Crystal record: Sc4Y3N7 (Immm)

Sc4Y3N7 was built from Sc4In3N7 (Immm; itself made from ScN by substitution) by replacing In by Y.

Our DFT code relaxed the cell in r2SCAN, with our DFT code's soft PAW datasets, plane waves to 500 eV, Gaussian smearing of 0.02 eV. That geometry also served for the hybrid HSE06 (our DFT code).

Computing times, on virtual CPUs of a shared AMD EPYC server
Method | k-points | One run
r2SCAN (our DFT code) | 8×8×8 | 2.7 min on 1 CPU
r2SCAN+D3(BJ)-ATM (our DFT code) | 8×8×8 | 1.8 min on 1 CPU
HSE06 (our DFT code) | 5×5×5 | 67 s on 4 CPUs
HISS (our DFT code) | 5×5×5 | 1.9 min on 4 CPUs
One run is the wall time to compute the 14-atom cell from scratch, at fixed geometry with those k-points, plus any analysis of its bands, orbitals and charges, which differs between methods.

For the thermal conductivity, force constants were fitted to randomly displaced supercells, with k-meshes of their own, for the phonons' Boltzmann equation with three-phonon, four-phonon and isotope scattering. The crystal is perfect, ordered and at its 0 K volume, and conduction and scattering by electrons are left out. With r2SCAN or PBEsol, half of about 90 measured crystals came within a fifth and nine in ten within a factor of 2, not counting the softest and most anharmonic, for which no value is given. Heat that tunnels between modes is added, by Wigner's formula. Where vibrations are sensitive to thermal motion, as here, PBEsol has typically come out a sixth too low. A random alloy can conduct several times less than an ordered one, and tens of times less if its masses differ widely. A learned potential lacks long-range dipole forces, and is typically 10 to 25% from DFT.

Method | Band gap (eV) | Formation energy (eV/atom) | Volume per atom (Å³) | Mean lattice thermal conductivity at 300 K (W/(m K))
r2SCAN | 0.43 | −2.041 | 12.81 | 8.9
HSE06 | 0.98 | n/a | n/a | n/a

In r2SCAN the valence edge is mainly N p; the conduction edge is mainly Sc d and Y d. The hybrid HISS in our DFT code disagrees on the band gap, giving 1.53 eV. Local-orbital LDA in the program CP2K disagrees on the band gap, giving 0.00 eV.

At 0 K, r2SCAN finds no imaginary vibration at the zone centre.

data_Sc4Y3N7
_symmetry_space_group_name_H-M 'Immm'
_symmetry_Int_Tables_number 71
_cell_length_a 3.294
_cell_length_b 4.703
_cell_length_c 23.154
_cell_angle_alpha 90
_cell_angle_beta 90
_cell_angle_gamma 90
loop_
_atom_site_label
_atom_site_fract_x
_atom_site_fract_y
_atom_site_fract_z
N1 0 0.5 0
N2 0.5 0 0.0744
N3 0 0.5 0.1376
N4 0.5 0 0.2106
Sc1 0 0 0.4286
Sc2 0 0 0.1403
Y1 0 0 0
Y2 0 0 0.2879